Relaxed structures: Co2Si

In Co2Si, one Co atom in 16 (site 2 of 2) was replaced by Zn, Pd or Au. All runs used one cell of 24 atoms, in which the atoms and the lattice relaxed.

Zn substituting for Co (site 2 of 2) in Co2Si (Pnma), 1 in 16, spin-polarized, relaxed in r2SCAN:
24
Lattice="-4.8856 3.7001 0.0351 4.8856 3.7001 -0.0351 0.051 -3.7001 -7.0345" pbc="T T T"
Zn -1.646 0.925 -6.575
Co 3.39 0.925 -6.631
Si -4.056 0.925 -6.262
Si 1.189 0.925 -6.244
Co -0.155 -0.846 -5.513
Co -0.155 2.696 -5.513
Co 2.296 -0.941 -5.058
Co 2.296 2.791 -5.058
Si 3.455 0.925 -4.31
Si -1.449 0.925 -4.106
Co 0.874 0.925 -3.956
Co 0.871 4.625 -3.958
Co -0.8 -0.957 -3.087
Co -0.8 2.807 -3.087
Si 1.488 2.773 -2.772
Si -3.398 2.777 -2.737
Co -2.22 4.625 -1.976
Co -2.253 0.925 -1.935
Co 0.23 0.925 -1.597
Co 0.197 4.625 -1.509
Si 3.911 2.842 -0.864
Si -0.975 2.708 -0.829
Co -3.282 2.794 -0.4
Co 1.603 2.756 -0.435

Zn substituting for Co (site 2 of 2) in Co2Si (Pnma), 1 in 16, spin-polarized, relaxed in PBEsol:
24
Lattice="-4.8574 3.6673 0.0246 4.8574 3.6673 -0.0246 0.0357 -3.6673 -7.0232" pbc="T T T"
Zn -1.641 0.917 -6.56
Co 3.333 0.917 -6.587
Si 1.122 0.917 -6.258
Si -4.037 0.917 -6.241
Co -0.17 -0.847 -5.532
Co -0.17 2.681 -5.532
Co 2.268 -0.929 -5.033
Co 2.268 2.763 -5.033
Si 3.44 0.917 -4.292
Si -1.459 0.917 -4.117
Co 0.838 0.917 -3.977
Co 0.878 4.584 -3.954
Co -0.801 -0.94 -3.072
Co -0.801 2.774 -3.072
Si 1.476 2.746 -2.764
Si -3.381 2.755 -2.739
Co -2.201 4.584 -1.989
Co -2.24 0.917 -1.939
Co 0.236 0.917 -1.57
Co 0.194 4.584 -1.489
Si -0.957 2.693 -0.818
Si 3.9 2.808 -0.843
Co 1.594 2.728 -0.446
Co -3.263 2.773 -0.422

Pd substituting for Co (site 2 of 2) in Co2Si (Pnma), 1 in 16, spin-polarized, relaxed in r2SCAN:
24
Lattice="-4.8888 3.7283 0.0178 4.8888 3.7283 -0.0178 0.026 -3.7283 -7.0368" pbc="T T T"
Pd -1.593 0.932 -6.562
Co 3.344 0.932 -6.617
Si -4.005 0.932 -6.309
Si 1.1 0.932 -6.262
Co -0.141 -0.937 -5.472
Co -0.141 2.801 -5.472
Co 2.28 -0.888 -5.042
Co 2.28 2.752 -5.042
Si 3.492 0.932 -4.287
Si -1.493 0.932 -4.133
Co 0.821 0.932 -3.963
Co 0.896 4.66 -3.965
Co -0.818 -0.943 -3.081
Co -0.818 2.808 -3.081
Si -3.423 2.795 -2.765
Si 1.465 2.797 -2.783
Co 2.619 0.932 -2.05
Co -2.268 0.932 -1.939
Co 0.198 0.932 -1.591
Co 0.19 4.66 -1.556
Si -0.977 2.739 -0.798
Si 3.911 2.854 -0.816
Co -3.302 2.789 -0.428
Co 1.587 2.804 -0.446

Pd substituting for Co (site 2 of 2) in Co2Si (Pnma), 1 in 16, spin-polarized, relaxed in PBEsol:
24
Lattice="-4.8486 3.6896 0.0143 4.8486 3.6896 -0.0143 0.0207 -3.6896 -7.0368" pbc="T T T"
Pd -1.587 0.922 -6.558
Co 3.301 0.922 -6.596
Si -3.976 0.922 -6.307
Si 1.061 0.922 -6.265
Co -0.149 -0.934 -5.485
Co -0.149 2.778 -5.485
Co 2.252 -0.889 -5.021
Co 2.252 2.734 -5.021
Si 3.441 0.922 -4.284
Si -1.475 0.922 -4.149
Co 0.815 0.922 -3.982
Co 0.879 4.612 -3.978
Co -0.815 -0.934 -3.067
Co -0.815 2.778 -3.067
Si -3.391 2.77 -2.762
Si 1.458 2.765 -2.777
Co 2.614 0.922 -2.057
Co -2.242 0.922 -1.958
Co 0.211 0.922 -1.571
Co 0.191 4.612 -1.544
Si -0.959 2.715 -0.797
Si 3.89 2.819 -0.811
Co 1.569 2.779 -0.464
Co -3.28 2.755 -0.449

Au substituting for Co (site 2 of 2) in Co2Si (Pnma), 1 in 16, spin-polarized, relaxed in r2SCAN:
24
Lattice="-4.9139 3.7321 0.0276 4.9139 3.7321 -0.0276 0.0403 -3.7321 -7.0711" pbc="T T T"
Co 3.384 0.933 -6.666
Au -1.625 0.933 -6.591
Si -4.093 0.933 -6.333
Si 1.169 0.933 -6.27
Co -0.127 -0.919 -5.504
Co -0.127 2.785 -5.504
Co 2.301 -0.888 -5.05
Co 2.301 2.754 -5.05
Si 3.533 0.933 -4.332
Si -1.491 0.933 -4.098
Co 0.835 0.933 -3.978
Co 0.912 4.665 -3.981
Co -0.811 -0.953 -3.1
Co -0.811 2.82 -3.1
Si -3.441 2.797 -2.763
Si 1.473 2.801 -2.79
Co 2.643 0.933 -2.091
Co -2.279 0.933 -1.94
Co 0.218 0.933 -1.618
Co 0.197 4.665 -1.554
Si 3.944 2.886 -0.865
Si -0.969 2.712 -0.837
Co -3.326 2.791 -0.419
Co 1.588 2.807 -0.447

Au substituting for Co (site 2 of 2) in Co2Si (Pnma), 1 in 16, spin-polarized, relaxed in PBEsol:
24
Lattice="-4.8785 3.6912 0.0242 4.8785 3.6912 -0.0242 0.035 -3.6912 -7.0734" pbc="T T T"
Au -1.62 0.923 -6.585
Co 3.34 0.923 -6.645
Si -4.064 0.923 -6.333
Si 1.128 0.923 -6.279
Co -0.138 -0.917 -5.522
Co -0.138 2.763 -5.522
Co 2.275 -0.889 -5.03
Co 2.275 2.735 -5.03
Si 3.485 0.923 -4.328
Si -1.475 0.923 -4.113
Co 0.827 0.923 -4.005
Co 0.894 4.614 -3.998
Co -0.804 -0.944 -3.088
Co -0.804 2.789 -3.088
Si -3.412 2.77 -2.763
Si 1.467 2.767 -2.787
Co 2.642 0.923 -2.096
Co -2.256 0.923 -1.959
Co 0.234 0.923 -1.595
Co 0.197 4.614 -1.536
Si 3.924 2.849 -0.861
Si -0.955 2.687 -0.836
Co 1.578 2.78 -0.466
Co -3.301 2.756 -0.442
